Relaxed structures: FeCO3

A uniaxial stress strained FeCO3 along [1-100]. Positive strain is tensile. The atoms and the rest of the lattice relaxed, so that the only stress is the imposed one.

FeCO3 (R-3c), -3% uniaxial strain along [1-100], spin-polarized, relaxed in r2SCAN (VASP):
{"group": "C2/c", "cell": {"a": 7.905, "b": 4.766, "c": 5.748, "beta": 118.53}, "sites": [["C", "4e", 0, 0.2511, 0.75], ["Fe", "4d", 0.25, 0.25, 0.5], ["O", "4e", 0, 0.0197, 0.25], ["O", "8f", 0.1405, 0.3878, 0.7493]]}

FeCO3 (R-3c), -3% uniaxial strain along [1-100], spin-polarized, relaxed in PBEsol (Quantum ESPRESSO):
{"group": "C2/c", "cell": {"a": 7.855, "b": 4.751, "c": 5.708, "beta": 118.79}, "sites": [["C", "4e", 0, 0.2514, 0.75], ["Fe", "4d", 0.25, 0.25, 0.5], ["O", "4e", 0, 0.021, 0.25], ["O", "8f", 0.1417, 0.3884, 0.749]]}

FeCO3 (R-3c), -1.5% uniaxial strain along [1-100], spin-polarized, relaxed in r2SCAN (VASP):
{"group": "C2/c", "cell": {"a": 8.026, "b": 4.733, "c": 5.719, "beta": 118.48}, "sites": [["C", "4e", 0, 0.2505, 0.75], ["Fe", "4d", 0.25, 0.25, 0.5], ["O", "4e", 0, 0.0223, 0.25], ["O", "8f", 0.1389, 0.3875, 0.7498]]}

FeCO3 (R-3c), -1.5% uniaxial strain along [1-100], spin-polarized, relaxed in PBEsol (Quantum ESPRESSO):
{"group": "C2/c", "cell": {"a": 7.976, "b": 4.711, "c": 5.679, "beta": 118.61}, "sites": [["C", "4e", 0, 0.2507, 0.75], ["Fe", "4d", 0.25, 0.25, 0.5], ["O", "4e", 0, 0.024, 0.25], ["O", "8f", 0.14, 0.3884, 0.7494]]}

FeCO3 (R-3c), +1.5% uniaxial strain along [1-100], spin-polarized, relaxed in r2SCAN (VASP):
{"group": "C2/c", "cell": {"a": 8.271, "b": 4.678, "c": 5.665, "beta": 118.63}, "sites": [["C", "4e", 0, 0.2494, 0.75], ["Fe", "4d", 0.25, 0.25, 0.5], ["O", "4e", 0, 0.0266, 0.25], ["O", "8f", 0.1356, 0.3868, 0.7504]]}

FeCO3 (R-3c), +1.5% uniaxial strain along [1-100], spin-polarized, relaxed in PBEsol (Quantum ESPRESSO):
{"group": "C2/c", "cell": {"a": 8.218, "b": 4.644, "c": 5.621, "beta": 118.56}, "sites": [["C", "4e", 0, 0.2495, 0.75], ["Fe", "4d", 0.25, 0.25, 0.5], ["O", "4e", 0, 0.0289, 0.25], ["O", "8f", 0.1368, 0.3884, 0.7507]]}

FeCO3 (R-3c), +3% uniaxial strain along [1-100], spin-polarized, relaxed in r2SCAN (VASP):
{"group": "C2/c", "cell": {"a": 8.394, "b": 4.604, "c": 5.694, "beta": 117.95}, "sites": [["C", "4e", 0, 0.2533, 0.75], ["Fe", "4d", 0.25, 0.25, 0.5], ["O", "4e", 0, 0.0253, 0.25], ["O", "8f", 0.135, 0.3941, 0.7537]]}

FeCO3 (R-3c), +3% uniaxial strain along [1-100], spin-polarized, relaxed in PBEsol (Quantum ESPRESSO):
{"group": "C2/c", "cell": {"a": 8.34, "b": 4.617, "c": 5.596, "beta": 118.67}, "sites": [["C", "4e", 0, 0.2493, 0.75], ["Fe", "4d", 0.25, 0.25, 0.5], ["O", "4e", 0, 0.0306, 0.25], ["O", "8f", 0.1353, 0.3886, 0.7515]]}

FeCO3 (R-3c), +3% uniaxial strain along [1-100], other dimensions held, spin-polarized, relaxed in r2SCAN (VASP):
{"group": "C2/c", "cell": {"a": 8.393, "b": 4.705, "c": 5.73, "beta": 119.22}, "sites": [["C", "4e", 0, 0.2498, 0.75], ["Fe", "4d", 0.25, 0.25, 0.5], ["O", "4e", 0, 0.4751, 0.25], ["O", "8f", 0.1342, 0.1135, 0.7509]]}

FeCO3 (R-3c), +3% uniaxial strain along [1-100], other dimensions held, spin-polarized, relaxed in PBEsol (Quantum ESPRESSO):
{"group": "C2/c", "cell": {"a": 8.34, "b": 4.675, "c": 5.689, "beta": 119.25}, "sites": [["C", "4e", 0, 0.2496, 0.75], ["Fe", "4d", 0.25, 0.25, 0.5], ["O", "4e", 0, 0.4733, 0.25], ["O", "8f", 0.1353, 0.1118, 0.7512]]}
